Relaxed structures: VRu2Zn

In VRu2Zn, every Ru atom was replaced by Ni, Cu or Ir. Each began in the structure of VRu2Zn, and the atoms and the lattice relaxed within its symmetry.

VRu2Zn (P4/mmm), relaxed in SCAN+rVV10 (VASP):
{"group": "P4/mmm", "cell": {"a": 2.978, "c": 5.909}, "sites": [["Ru", "2h", 0.5, 0.5, 0.2432], ["V", "1a", 0, 0, 0], ["Zn", "1b", 0, 0, 0.5]]}

VRu2Zn (P4/mmm), relaxed in SCAN (VASP):
{"group": "P4/mmm", "cell": {"a": 2.973, "c": 5.93}, "sites": [["Ru", "2h", 0.5, 0.5, 0.242], ["V", "1a", 0, 0, 0], ["Zn", "1b", 0, 0, 0.5]]}

VNi2Zn (P4/mmm), relaxed in SCAN+rVV10 (VASP):
{"group": "P4/mmm", "cell": {"a": 2.559, "c": 6.949}, "sites": [["Ni", "2h", 0.5, 0.5, 0.2527], ["V", "1a", 0, 0, 0], ["Zn", "1b", 0, 0, 0.5]]}

VNi2Zn (P4/mmm), relaxed in SCAN (VASP):
{"group": "P4/mmm", "cell": {"a": 2.556, "c": 7.019}, "sites": [["Ni", "2h", 0.5, 0.5, 0.2516], ["V", "1a", 0, 0, 0], ["Zn", "1b", 0, 0, 0.5]]}

VCu2Zn (P4/mmm), relaxed in PBEsol (our DFT code):
{"group": "P4/mmm", "cell": {"a": 2.556, "c": 7.462}, "sites": [["Cu", "2h", 0.5, 0.5, 0.253], ["V", "1a", 0, 0, 0], ["Zn", "1b", 0, 0, 0.5]]}

VCu2Zn (P4/mmm), relaxed in SCAN+rVV10 (VASP):
{"group": "P4/mmm", "cell": {"a": 2.561, "c": 7.384}, "sites": [["Cu", "2h", 0.5, 0.5, 0.2542], ["V", "1a", 0, 0, 0], ["Zn", "1b", 0, 0, 0.5]]}

VCu2Zn (P4/mmm), relaxed in SCAN (VASP):
{"group": "P4/mmm", "cell": {"a": 2.564, "c": 7.406}, "sites": [["Cu", "2h", 0.5, 0.5, 0.2542], ["V", "1a", 0, 0, 0], ["Zn", "1b", 0, 0, 0.5]]}

VIr2Zn (P4/mmm), relaxed in SCAN+rVV10 (VASP):
{"group": "P4/mmm", "cell": {"a": 2.777, "c": 6.875}, "sites": [["Ir", "2h", 0.5, 0.5, 0.2411], ["V", "1a", 0, 0, 0], ["Zn", "1b", 0, 0, 0.5]]}

VIr2Zn (P4/mmm), relaxed in SCAN (VASP):
{"group": "P4/mmm", "cell": {"a": 2.782, "c": 6.876}, "sites": [["Ir", "2h", 0.5, 0.5, 0.2408], ["V", "1a", 0, 0, 0], ["Zn", "1b", 0, 0, 0.5]]}

VNi2Zn (P4/mmm), held on the lattice of VRu2Zn, spin-polarized, relaxed in r2SCAN (our DFT code):
{"group": "P4/mmm", "cell": {"a": 2.988, "c": 5.957}, "sites": [["Ni", "2h", 0.5, 0.5, 0.2427], ["V", "1a", 0, 0, 0], ["Zn", "1b", 0, 0, 0.5]]}

VNi2Zn (P4/mmm), held on the lattice of VRu2Zn, spin-polarized, relaxed in PBEsol (our DFT code):
{"group": "P4/mmm", "cell": {"a": 2.973, "c": 5.935}, "sites": [["Ni", "2h", 0.5, 0.5, 0.2309], ["V", "1a", 0, 0, 0], ["Zn", "1b", 0, 0, 0.5]]}

VNi2Zn (P4/mmm), held on the lattice of VRu2Zn, spin-polarized, relaxed in SCAN+rVV10 (VASP):
{"group": "P4/mmm", "cell": {"a": 2.978, "c": 5.909}, "sites": [["Ni", "2h", 0.5, 0.5, 0.2418], ["V", "1a", 0, 0, 0], ["Zn", "1b", 0, 0, 0.5]]}

VNi2Zn (P4/mmm), held on the lattice of VRu2Zn, spin-polarized, relaxed in SCAN (VASP):
{"group": "P4/mmm", "cell": {"a": 2.973, "c": 5.931}, "sites": [["Ni", "2h", 0.5, 0.5, 0.2421], ["V", "1a", 0, 0, 0], ["Zn", "1b", 0, 0, 0.5]]}
